Relaxed structures from a DFT study of H on O's site in MgO (Fm-3m)

They can include metastable forms, forms that only their symmetry keeps from distorting, and reference structures, such as a clean host or a free molecule. Many lattices were held, and may come from another functional.

A supercell with the defect (1 H, 32 Mg and 31 O atoms, charge +1), relaxed in r2SCAN:
64
Lattice="0 8.3859 0 -8.3859 0 0 0 0 8.3859" pbc="T T T"
O -6.29 0.024 0.024
Mg -4.193 0 -0.001
O -2.097 0.006 0.006
Mg -0.001 0 -0.001
O -8.363 2.097 0.024
O -4.217 2.097 0.024
O -6.29 4.17 0.024
Mg -4.193 4.194 -0.001
O -2.097 4.187 0.006
Mg -0.001 4.194 -0.001
O -8.38 6.29 0.006
O -4.199 6.29 0.006
O -8.363 0.024 2.096
O -4.217 0.024 2.096
H -6.29 2.097 2.096
Mg -4.102 2.097 2.096
O -2.097 2.097 2.096
Mg -0.092 2.097 2.096
O -8.363 4.17 2.096
O -4.217 4.17 2.096
Mg -2.097 4.205 2.097
Mg -6.29 4.284 2.097
O -6.29 6.29 2.096
Mg -4.182 6.29 2.096
O -2.097 6.29 2.096
Mg -0.012 6.29 2.096
Mg -6.29 8.295 2.096
Mg -2.097 8.375 2.096
O -6.29 0.024 4.169
Mg -4.193 0 4.194
O -2.097 0.006 4.187
Mg -0.001 0 4.194
O -8.363 2.097 4.169
O -4.217 2.097 4.169
Mg -2.097 2.097 4.205
O -6.29 4.17 4.169
Mg -4.193 4.194 4.194
O -2.097 4.187 4.187
Mg -0.001 4.194 4.194
O -8.38 6.29 4.187
Mg -6.29 6.29 4.205
O -4.199 6.29 4.187
Mg -2.097 6.29 4.198
Mg -6.29 2.097 4.284
O -8.38 0.006 6.289
O -4.199 0.006 6.289
O -6.29 2.097 6.289
Mg -4.182 2.097 6.289
O -2.097 2.097 6.289
Mg -0.012 2.097 6.289
O -8.38 4.187 6.289
Mg -6.29 4.205 6.29
O -4.199 4.187 6.289
Mg -2.097 4.199 6.29
O -6.29 6.29 6.289
Mg -4.188 6.29 6.289
O -2.097 6.29 6.289
Mg -0.006 6.29 6.289
Mg -6.29 8.375 6.289
Mg -2.097 8.381 6.289
Mg -6.29 2.097 8.295
Mg -2.097 2.097 8.374
Mg -6.29 6.29 8.374
Mg -2.097 6.29 8.38

A supercell with the defect (1 H, 108 Mg and 107 O atoms, charge +1), relaxed in r2SCAN:
216
Lattice="0 12.5789 0 -12.5789 0 0 0 0 12.5789" pbc="T T T"
O -10.482 0.025 0.025
O -6.295 0.005 0.005
O -2.091 0.005 0.005
O -12.554 2.097 0.025
O -8.411 2.097 0.025
O -10.482 4.168 0.025
O -6.295 4.188 0.005
O -2.091 4.188 0.005
O -12.574 6.284 0.005
O -8.391 6.284 0.005
O -4.193 6.288 0.001
O -10.483 8.386 -0.001
O -6.291 8.386 0.001
O -2.095 8.386 0.001
O -12.574 10.488 0.005
O -8.391 10.488 0.005
O -4.193 10.484 0.001
O -12.554 0.025 2.096
O -8.411 0.025 2.096
O -4.193 -0.001 2.096
H -10.482 2.097 2.096
Mg -8.286 2.097 2.096
O -6.273 2.097 2.096
Mg -4.193 2.097 2.096
O -2.113 2.097 2.096
Mg -0.1 2.097 2.096
O -12.554 4.168 2.097
O -8.411 4.168 2.096
Mg -6.276 4.202 2.097
O -4.193 4.194 2.097
Mg -2.11 4.202 2.097
Mg -10.482 4.293 2.097
O -10.482 6.306 2.097
Mg -8.377 6.303 2.097
O -6.294 6.285 2.097
Mg -4.193 6.293 2.097
O -2.092 6.285 2.097
Mg -0.009 6.303 2.097
Mg -10.482 8.386 2.096
O -8.385 8.386 2.096
Mg -6.286 8.386 2.096
O -4.193 8.386 2.096
Mg -2.1 8.386 2.096
O -0.001 8.386 2.096
O -10.483 10.466 2.096
Mg -8.377 10.469 2.096
O -6.294 10.487 2.096
Mg -4.193 10.479 2.096
O -2.092 10.487 2.096
Mg -0.009 10.469 2.096
Mg -10.482 12.479 2.096
Mg -6.276 12.57 2.096
Mg -2.11 12.57 2.096
O -10.483 0.026 4.168
O -6.295 0.005 4.188
O -2.091 0.005 4.188
O -12.554 2.097 4.168
O -8.411 2.097 4.168
Mg -6.276 2.097 4.202
O -4.193 2.097 4.194
Mg -2.11 2.097 4.202
O -10.483 4.168 4.168
Mg -8.384 4.195 4.195
O -6.295 4.188 4.188
Mg -4.193 4.195 4.195
O -2.091 4.188 4.188
Mg -0.002 4.195 4.195
O -12.574 6.284 4.188
Mg -10.482 6.303 4.202
O -8.391 6.284 4.188
Mg -6.288 6.291 4.196
O -4.193 6.288 4.192
Mg -2.098 6.291 4.196
O -10.483 8.386 4.194
Mg -8.384 8.386 4.195
O -6.291 8.386 4.192
Mg -4.193 8.386 4.195
O -2.095 8.386 4.192
Mg -0.002 8.386 4.195
O -12.574 10.488 4.188
Mg -10.483 10.469 4.202
O -8.391 10.488 4.188
Mg -6.288 10.481 4.195
O -4.193 10.484 4.191
Mg -2.098 10.481 4.195
Mg -8.384 12.577 4.195
Mg -4.193 12.577 4.195
Mg -0.002 12.577 4.195
Mg -10.483 2.097 4.293
O -12.574 0.005 6.284
O -8.391 0.005 6.284
O -4.193 0.002 6.288
O -10.483 2.097 6.306
Mg -8.377 2.097 6.303
O -6.294 2.097 6.285
Mg -4.193 2.097 6.293
O -2.092 2.097 6.285
Mg -0.009 2.097 6.303
O -12.574 4.188 6.284
Mg -10.483 4.202 6.303
O -8.391 4.188 6.284
Mg -6.288 4.196 6.291
O -4.193 4.192 6.288
Mg -2.098 4.196 6.291
O -10.483 6.285 6.285
Mg -8.383 6.291 6.291
O -6.291 6.288 6.288
Mg -4.193 6.291 6.291
O -2.095 6.288 6.288
Mg -0.003 6.291 6.291
O -12.578 8.386 6.288
Mg -10.482 8.386 6.293
O -8.388 8.386 6.288
Mg -6.288 8.386 6.291
O -4.193 8.386 6.289
Mg -2.098 8.386 6.291
O -10.483 10.487 6.285
Mg -8.383 10.481 6.291
O -6.291 10.484 6.288
Mg -4.193 10.481 6.29
O -2.095 10.484 6.288
Mg -0.003 10.481 6.291
Mg -10.483 12.57 6.303
Mg -6.288 12.577 6.291
Mg -2.098 12.576 6.291
O -10.483 -0.001 8.386
O -6.291 0.002 8.386
O -2.095 0.002 8.386
Mg -10.482 2.097 8.386
O -8.385 2.097 8.386
Mg -6.286 2.097 8.386
O -4.193 2.097 8.386
Mg -2.1 2.097 8.386
O -0.001 2.097 8.386
O -10.483 4.194 8.386
Mg -8.384 4.195 8.386
O -6.291 4.192 8.386
Mg -4.193 4.195 8.386
O -2.095 4.192 8.386
Mg -0.002 4.195 8.386
O -12.578 6.288 8.386
Mg -10.482 6.293 8.386
O -8.388 6.288 8.386
Mg -6.288 6.291 8.386
O -4.193 6.289 8.386
Mg -2.098 6.291 8.386
O -10.483 8.386 8.386
Mg -8.384 8.386 8.386
O -6.29 8.386 8.386
Mg -4.193 8.386 8.386
O -2.096 8.386 8.386
Mg -0.002 8.386 8.386
O -12.578 10.484 8.386
Mg -10.483 10.479 8.386
O -8.388 10.484 8.386
Mg -6.288 10.481 8.386
O -4.193 10.483 8.386
Mg -2.098 10.481 8.386
Mg -8.384 12.577 8.386
Mg -4.193 12.577 8.386
Mg -0.002 12.577 8.386
O -12.574 0.005 10.488
O -8.391 0.005 10.488
O -4.193 0.002 10.484
O -10.483 2.096 10.466
Mg -8.377 2.096 10.469
O -6.294 2.097 10.487
Mg -4.193 2.097 10.479
O -2.092 2.097 10.487
Mg -0.009 2.096 10.469
O -12.574 4.188 10.488
Mg -10.482 4.202 10.469
O -8.391 4.188 10.488
Mg -6.288 4.196 10.481
O -4.193 4.192 10.484
Mg -2.098 4.196 10.481
O -10.483 6.285 10.487
Mg -8.383 6.291 10.481
O -6.291 6.288 10.484
Mg -4.193 6.291 10.481
O -2.095 6.288 10.484
Mg -0.003 6.291 10.481
O -12.578 8.386 10.484
Mg -10.482 8.386 10.479
O -8.388 8.386 10.484
Mg -6.288 8.386 10.481
O -4.193 8.386 10.483
Mg -2.098 8.386 10.481
O -10.483 10.487 10.487
Mg -8.383 10.481 10.481
O -6.291 10.484 10.484
Mg -4.193 10.481 10.481
O -2.095 10.484 10.484
Mg -0.003 10.481 10.481
Mg -10.483 12.57 10.469
Mg -6.288 12.576 10.481
Mg -2.098 12.576 10.481
Mg -10.483 2.096 12.479
Mg -6.276 2.097 12.57
O -4.193 2.097 12.578
Mg -2.11 2.096 12.569
Mg -8.384 4.195 12.577
Mg -4.193 4.195 12.577
Mg -0.002 4.195 12.577
Mg -10.482 6.303 12.57
Mg -6.288 6.291 12.576
Mg -2.098 6.291 12.576
Mg -8.384 8.386 12.577
Mg -4.193 8.386 12.577
Mg -0.002 8.386 12.577
Mg -10.483 10.469 12.569
Mg -6.288 10.481 12.576
Mg -2.098 10.481 12.576
Mg -8.384 12.577 12.577
Mg -4.193 12.577 12.577
Mg -0.002 12.577 12.577

A supercell with the defect (1 H, 32 Mg and 31 O atoms, charge +1), relaxed in HSE06 with r2SCAN's correction to the forces for the k-mesh:
64
Lattice="0 8.3936 0 -8.3936 0 0 0 0 8.3936" pbc="T T T"
O -6.296 0.025 0.024
Mg -4.197 0 0
O -2.099 0.007 0.006
Mg -0.001 0 0
O -8.37 2.099 0.024
O -4.221 2.099 0.024
O -6.296 4.173 0.024
Mg -4.197 4.198 0
O -2.099 4.191 0.006
Mg -0.001 4.198 0
O -8.388 6.296 0.006
O -4.203 6.296 0.006
O -8.37 0.024 2.098
O -4.221 0.025 2.098
H -6.296 2.099 2.098
Mg -4.106 2.099 2.098
O -2.099 2.099 2.098
Mg -0.092 2.099 2.098
O -8.37 4.173 2.098
O -4.221 4.173 2.098
Mg -2.099 4.209 2.098
Mg -6.296 4.289 2.098
O -6.296 6.296 2.098
Mg -4.185 6.296 2.098
O -2.099 6.296 2.098
Mg -0.012 6.295 2.098
Mg -6.296 8.302 2.098
Mg -2.099 8.382 2.098
O -6.296 0.024 4.173
Mg -4.197 0 4.197
O -2.099 0.007 4.191
Mg -0.001 0 4.197
O -8.37 2.099 4.173
O -4.221 2.099 4.173
Mg -2.099 2.099 4.208
O -6.296 4.173 4.173
Mg -4.197 4.198 4.197
O -2.099 4.191 4.191
Mg -0.001 4.198 4.197
O -8.388 6.296 4.191
Mg -6.296 6.295 4.208
O -4.203 6.296 4.191
Mg -2.099 6.296 4.202
Mg -6.296 2.099 4.288
O -8.388 0.007 6.295
O -4.203 0.007 6.295
O -6.296 2.099 6.295
Mg -4.185 2.099 6.295
O -2.099 2.099 6.295
Mg -0.012 2.099 6.295
O -8.388 4.191 6.295
Mg -6.296 4.209 6.295
O -4.203 4.191 6.295
Mg -2.099 4.203 6.295
O -6.296 6.296 6.295
Mg -4.192 6.296 6.295
O -2.099 6.296 6.295
Mg -0.006 6.296 6.295
Mg -6.296 8.382 6.295
Mg -2.099 8.389 6.295
Mg -6.295 2.099 8.302
Mg -2.099 2.099 8.382
Mg -6.296 6.296 8.382
Mg -2.099 6.296 8.388

A supercell with the defect (1 H, 32 Mg and 31 O atoms, charge +1), relaxed in PBEsol with r2SCAN's correction to the forces for the k-mesh:
64
Lattice="0 8.4158 0 -8.4158 0 0 0 0 8.4158" pbc="T T T"
O -6.312 0.025 0.024
Mg -4.208 0 -0.001
O -2.104 0.006 0.006
Mg -0.001 0 -0.001
O -8.392 2.104 0.024
O -4.232 2.104 0.024
O -6.312 4.184 0.024
Mg -4.207 4.209 -0.001
O -2.104 4.202 0.006
Mg -0.001 4.209 -0.001
O -8.41 6.312 0.006
O -4.214 6.312 0.006
O -8.392 0.024 2.104
O -4.232 0.024 2.104
H -6.312 2.104 2.104
Mg -4.119 2.104 2.104
O -2.104 2.104 2.104
Mg -0.089 2.104 2.104
O -8.392 4.184 2.104
O -4.232 4.184 2.104
Mg -2.104 4.219 2.104
Mg -6.312 4.297 2.104
O -6.312 6.312 2.104
Mg -4.197 6.312 2.104
O -2.104 6.312 2.104
Mg -0.011 6.312 2.104
Mg -6.312 8.327 2.104
Mg -2.104 8.405 2.104
O -6.312 0.024 4.184
Mg -4.208 0 4.209
O -2.104 0.006 4.202
Mg -0.001 0 4.209
O -8.392 2.104 4.184
O -4.232 2.104 4.184
Mg -2.104 2.104 4.219
O -6.312 4.184 4.184
Mg -4.208 4.209 4.209
O -2.104 4.202 4.202
Mg -0.001 4.209 4.209
O -8.41 6.312 4.202
Mg -6.312 6.312 4.219
O -4.214 6.312 4.202
Mg -2.104 6.312 4.213
Mg -6.312 2.104 4.297
O -8.41 0.006 6.312
O -4.214 0.006 6.312
O -6.312 2.104 6.312
Mg -4.197 2.104 6.312
O -2.104 2.104 6.312
Mg -0.011 2.104 6.312
O -8.41 4.202 6.312
Mg -6.312 4.219 6.312
O -4.214 4.202 6.312
Mg -2.104 4.214 6.312
O -6.312 6.312 6.312
Mg -4.203 6.312 6.312
O -2.104 6.312 6.312
Mg -0.006 6.312 6.312
Mg -6.312 8.405 6.312
Mg -2.104 8.411 6.312
Mg -6.312 2.104 8.327
Mg -2.104 2.104 8.405
Mg -6.312 6.312 8.405
Mg -2.104 6.312 8.41
